YRhCuSi2 (I-4m2)

YRhCuSi2 was derived from YAuCuSi2 (I-4m2) by replacing Au by Rh.

Method
r2SCAN: meta-GGA DFT (our DFT code), gave the structure
HSE06: hybrid DFT (our DFT code), relaxed for itself

Computing times, on virtual CPUs of a shared AMD EPYC server
Method | k-points | One run
r2SCAN (our DFT code) | 10×10×10 | 44 s on 1 CPU
r2SCAN-L (VASP) | 10×10×10 | not given
MS2 (GPAW) | 10×10×10 | not given
HSE06 (our DFT code) | 8×8×8 | 51 s on 4 CPUs
One run is the wall time to compute the 5-atom cell from scratch, at fixed geometry with those k-points, plus any analysis of its bands, orbitals and charges, which differs between methods.

The plasma energy is the unscreened one, from the bands' slopes on the Fermi surface, which was sampled on a fine grid of its own, and not on the k-mesh. It is not the plasmon's energy, which is shifted by transitions between bands. Among metals that have been measured, Drude fits to optical data mostly come within 10% of such values for simple and noble metals. They are up to about 40% lower for transition metals and their compounds, and lower still for strongly correlated ones. The mean over directions is a root mean square. The resistivity is only the part that phonons cause in a perfect, ordered crystal, by the Boltzmann equation with harmonic phonons and no thermal expansion. In tests, half of 74 compounds measured 1.1 to 2 times r2SCAN's value, or 1.2 to 2.1 times PBEsol's, in part from their defects. A quarter measured more, carbides often several times as much, and a few about a third less than was computed. The mean over directions is the inverse of the mean conductivity, and is near a polycrystal's value. HSE06 tends to make a metal's bands too wide and its moments too large, so a GGA is often nearer to measurement.

Structure
The crystal is tetragonal (I-4m2). Its primitive cell in extended XYZ format, in Å:
5
Lattice="0 -4.0208 0 -4.0208 0 0 2.0104 -2.0104 -4.9477" pbc="T T T"
Si -2.01 -2.01 -1.188
Si 0 -4.021 -3.76
Cu 0 -2.01 -2.474
Y 0 0 0
Rh -2.01 -4.021 -2.474

Properties
Formation energy (eV/atom): r2SCAN gives −0.861, HSE06 gives −0.905
Volume per atom (Å³): r2SCAN gives 16.00, HSE06 gives 16.00
Resistivity from phonons at 300 K (mean over directions), in μΩ cm: r2SCAN gives 23.3
Drude plasma energy (mean over directions), in eV: r2SCAN gives 4.97

It has no band gap in r2SCAN. It has none in HSE06 either.

Stability
At 0 K, r2SCAN finds no imaginary vibration in a supercell of 320 atoms.